Crystal record: Ca2MnGe2O7 (P-421m)

The starting structure is that of Ca2ZnGe2O7 (P-421m), with Zn replaced by Mn.

Method
VASP relaxed the atoms and the lattice in PBE+U, with PBE PAW potentials (O, Ca_pv, Mn_pv, Ge_d), a 520 eV cutoff, Gaussian smearing of 0.05 eV, U = 3.9 eV on Mn d and 3×3×4 k-points along the computed cell's own vectors. r2SCAN was run once at that geometry, with no U, from the same starting spins. The spins are collinear and spin–orbit coupling is left out, so no moment has an orbital part. An atom's moment is the part within a sphere round it, so the atoms' moments needn't add up to the cell's. In a test, such moments on V to Ni lay typically 0.2 to 0.4 μB from measured ordered moments. In a test, a search of spin orders like the one below ended with antiparallel spins for three in four known antiferromagnets, and with parallel ones for seven in eight ferromagnets.

Computing times, on virtual CPUs of a shared Intel Xeon server
Method | k-points | Work | Runs | Total CPU time
PBE+U (VASP) | 3×3×4 | 1 cell of 24 atoms, relaxed | 4 | 52 min
r2SCAN (VASP) | 3×3×4 | 1 cell of 24 atoms, fixed geometry | 1 | 40 min
A total includes any relaxation, mostly from another method's geometry, and further runs for band edges, spin states, other properties or references, whose cells and meshes can differ.

A machine-learned potential finds that the relaxed structure, once disturbed, distorts and gains about 9 meV per atom or more. The PBE+U formation energy is against the pure elements, each relaxed by the same method but with no U on Mn. It includes the fitted corrections of Wang et al. (2021) that the Materials Project uses: −0.687 eV for each O and −1.668 eV for each Mn. In a test on known compounds, such values lay typically 0.05 eV per atom from measured enthalpies, and over 0.18 in one case of ten. It doesn't show whether the crystal is stable against other compounds.

Results
Net spin moment of the 24-atom cell: PBE+U gives 0.00 μB, r2SCAN gives 0.00 μB
Formation energy: PBE+U gives −2.585 eV/atom
Volume: PBE+U gives 14.68 Å³ per atom

In PBE+U the state given has antiparallel spins that cancel, and a gap at the computed k-points. Its spins started with sizes of 5 μB on Mn. The crystal was first relaxed from a start with parallel spins, and one other pattern of signs was then tried at that geometry. That lay 2 meV per atom of Mn below the first state, so it was relaxed in its turn and is the one given. The first had parallel spins, with a net moment of 10.00 μB for this cell. So small a difference leaves the true order open. The relaxation kept the symmetry of the atoms and their starting spins. Any distortions of under 0.02 Å were then averaged out.

Structure
The crystal is tetragonal (P-421m). Its 24-atom cell in fractional coordinates:
a, b, c = 8.18, 8.18, 5.265 Å; α, β, γ = 90°, 90°, 90°
O 0.6783 0.4163 0.7594
O 0.3217 0.5837 0.7594
O 0.4163 0.3217 0.2406
O 0.5837 0.6783 0.2406
O 0.9163 0.1783 0.7594
O 0.8217 0.9163 0.2406
O 0.1783 0.0837 0.2406
O 0.0837 0.8217 0.7594
O 0.8544 0.3544 0.2579
O 0.6456 0.8544 0.7421
O 0.5 0 0.2133
O 0 0.5 0.7867
O 0.1456 0.6456 0.2579
O 0.3544 0.1456 0.7421
Ca 0.3254 0.8254 0.4937
Ca 0.1746 0.3254 0.5063
Ca 0.8254 0.6746 0.5063
Ca 0.6746 0.1746 0.4937
Mn 0.5 0.5 0
Mn 0 0 0
Ge 0.1437 0.6437 0.928
Ge 0.3563 0.1437 0.072
Ge 0.6437 0.8563 0.072
Ge 0.8563 0.3563 0.928

Spin moments in μB, in the same order of atoms:
PBE+U: 0.02 0.02 0.02 0.02 −0.02 −0.02 −0.02 −0.02 0.00 0.00 0.00 0.00 0.00 0.00 0.00 0.00 0.00 0.00 4.58 −4.58 0.00 0.00 0.00 0.00
r2SCAN: 0.04 0.04 0.04 0.04 −0.04 −0.04 −0.04 −0.04 0.00 0.00 0.00 0.00 0.00 0.00 0.00 0.00 0.00 0.00 4.48 −4.48 0.00 0.00 0.00 0.00